Computed properties of Fe3NiSb4 (P2/m)

Fe3NiSb4 was derived from Fe3NiP4 (Pm) by replacing P by Sb.

Structure relaxed by PBEsol in the program GPAW. Also run on that structure: rSCAN (VASP). Relaxed separately: the machine-learned potential SevenNet-l3i5.

Computing times, on virtual CPUs of a shared server
Method | k-points | One run
PBEsol (GPAW) | 7×11×6 | 12 min on 8 CPUs
rSCAN (VASP) | 7×11×6 | not given
SevenNet-l3i5 | n/a | under 1 s on 1 CPU
One run is the wall time to compute the 8-atom cell from scratch, at fixed geometry with those k-points, plus any analysis of its bands, orbitals and charges, which differs between methods.

The density of states is a broadened average over interpolated bands, and can be 20% or more from the value at the Fermi level itself. The spins were started parallel, and another order may lie lower.

The crystal is monoclinic (P2/m). Its primitive cell in extended XYZ format, in Å:
8
Lattice="5.0515 0 0.0143 0 3.8959 0 -0.0144 0 6.7962" pbc="T T T"
Sb 3.797 1.948 0.566
Sb 1.247 1.948 2.847
Sb 1.233 0 6.238
Sb 3.797 0 3.971
Fe 5.041 1.948 5.111
Fe 2.522 0 1.706
Fe -0.004 0 1.699
Ni 2.515 1.948 5.104

At 0 K, SevenNet-l3i5 finds no imaginary vibration in a supercell of 64 atoms.

Formation energy (eV/atom): SevenNet-l3i5 gives −0.081
Spin moment per atom (μB): rSCAN gives 0.73
Volume per atom (Å³): SevenNet-l3i5 gives 17.12
Bulk modulus (GPa): SevenNet-l3i5 gives 116
Density of states at E_F (states/eV per atom): rSCAN gives 0.78